Crystal record: LaY3Ru4Pb4Si4 (Cm)

LaY3Ru4Pb4Si4 was built from LaRuGeSi (P21/m) by replacing Ge by Pb, then replacing 75% of the La by Y in an ordered pattern.

We optimised the atoms and lattice with plane-wave r2SCAN, keeping the symmetry. For comparison we relaxed it with the hybrid HSE06 and PBEsol.

Computing times, on virtual CPUs of a shared AMD EPYC server
Method | k-points | One run
r2SCAN | 5×5×4 | 3.5 min on 1 CPU
PBEsol | 5×5×4 | 2.3 min on 1 CPU
HSE06 | 5×5×4 | 2.2 min on 8 CPUs
HSEsol | 5×5×4 | 2.5 min on 8 CPUs
One run is the wall time to compute the 16-atom cell from scratch, at fixed geometry with those k-points, plus any analysis of its bands, orbitals and charges, which differs between methods.

HSE06 tends to make a metal's bands too wide and its moments too large, so a GGA is often nearer to measurement. The density of states is a broadened average over interpolated bands, and can be 20% or more from the value at the Fermi level itself.

The crystal is monoclinic (Cm). Its primitive cell in extended XYZ format, in Å:
16
Lattice="4.2958 -4.5033 0.1098 -4.2958 -4.5033 0.1098 0 2.9722 -8.8787" pbc="T T T"
Si -1.074 -1.524 -4.396
Si -1.074 -6.037 -4.264
Si 1.074 0.006 -4.424
Si 1.074 -4.498 -4.314
Pb -1.074 -4.369 -7.721
Pb -1.074 0.173 -7.925
Pb 1.019 -6.19 -0.751
Pb 1.129 -1.687 -0.861
Ru -1.074 -3.751 -5.128
Ru 3.222 -3.755 -5.177
Ru -3.214 -2.267 -3.529
Ru 1.066 -2.267 -3.529
Y -1.074 -4.033 -2.066
Y -3.22 -1.972 -6.617
Y 1.072 -1.972 -6.617
La 3.222 -4.132 -1.953

Method | Formation energy (eV/atom) | Volume per atom (Å³) | Density of states within 0.4 eV of E_F (states/eV per atom)
r2SCAN | −0.703 | 21.30 | 0.38
HSE06 | −0.759 | 21.07 | 0.30
PBEsol | −0.650 | 20.85 | 0.40

It has no band gap in r2SCAN. It has none in HSE06 or HSEsol either.

At 0 K, the machine-learned potential PET-OMat-S finds no imaginary vibration in a supercell of 64 atoms. Its r2SCAN energy of mixing from LaRuPbSi and YRuPbSi in the P21/m structure is +7 meV/atom.